Trigonal Ge10Si3C3 from first principles

The starting structure is that of Ge (P6_3/mmc), with 3/16 of the Ge replaced by Si and 3/16 of the Ge replaced by C in one ordered arrangement.

Our DFT code relaxed the cell in r2SCAN, with our DFT code's soft PAW datasets, plane waves to 500 eV, Gaussian smearing of 0.1 eV. A copy was also relaxed with PBEsol (our DFT code).

Computing times, on virtual CPUs of a shared AMD EPYC server
Method | k-points | One run
r2SCAN (our DFT code) | 10×10×1 | 62 s on 1 CPU
PBEsol (our DFT code) | 10×10×1 | 41 s on 1 CPU
MS-B86bl (VASP) | 10×10×1 | not given
r2SCAN+rVV10 (our DFT code) | 10×10×1 | 75 s on 6 CPUs
HSE06 (our DFT code) | 10×10×1 | 64 s on 6 CPUs
One run is the wall time to compute the 16-atom cell from scratch, at fixed geometry with those k-points, plus any analysis of its bands, orbitals and charges, which differs between methods.

The formation energy's elemental references include diamond-cubic C. The hardness isn't simulated, but is estimated as 0.151 times the shear modulus, by Teter's empirical rule. In tests on known covalent crystals, that was typically within 20% of the measured hardness, and at times 50% off. It leaves out the hardening of real samples by alloying, dopants and other defects. The density of states is a broadened average over interpolated bands, and can be 20% or more from the value at the Fermi level itself. The k-mesh alone can make changes of about 3% in the density of states, so its trend here is hardly resolved.

Method | Formation energy (eV/atom) | Bulk modulus (GPa) | Vickers hardness estimate (GPa) | Density of states within 0.4 eV of E_F (states/eV per atom)
r2SCAN | 0.436 | n/a | n/a | 0.13
PBEsol | 0.433 | 89 | 7.6 | 0.17

At 0 K, PBEsol finds no imaginary vibration at the zone centre. In r2SCAN it is unstable against its elements.

data_Ge10Si3C3
_symmetry_space_group_name_H-M 'P3m1'
_symmetry_Int_Tables_number 156
_cell_length_a 3.682
_cell_length_b 3.682
_cell_length_c 24.542
_cell_angle_alpha 90
_cell_angle_beta 90
_cell_angle_gamma 120
loop_
_atom_site_label
_atom_site_fract_x
_atom_site_fract_y
_atom_site_fract_z
C1 0.3333 0.6667 0.1561
C2 0 0 0.7119
C3 0 0 0.9581
Si1 0.3333 0.6667 0.0782
Si2 0 0 0.5553
Si3 0.3333 0.6667 0.69
Ge1 0 0 0.1805
Ge2 0 0 0.28
Ge3 0 0 0.4586
Ge4 0 0 0.0392
Ge5 0.6667 0.3333 0.3197
Ge6 0.6667 0.3333 0.4186
Ge7 0 0 0.7936
Ge8 0.6667 0.3333 0.834
Ge9 0.6667 0.3333 0.9339
Ge10 0.3333 0.6667 0.5922